Relaxed structures: Al3GaN4

In Al3GaN4, one N atom in 16 (next to 6 Al) was replaced by C, O or S. All runs used one cell of 32 atoms, in which the atoms and the lattice relaxed.

S substituting for N (next to 6 Al) in Al3GaN4 (Pm-3m), 1 in 16, spin-polarized, relaxed in PBEsol (Quantum ESPRESSO):
{"group": "Im-3m", "cell": {"a": 8.358}, "sites": [["Al", "12d", 0, 0.25, 0.5], ["Al", "12e", 0, 0, 0.271], ["Ga", "8c", 0.25, 0.25, 0.25], ["N", "6b", 0, 0, 0.5], ["N", "24h", 0, 0.2526, 0.2526], ["S", "2a", 0, 0, 0]]}
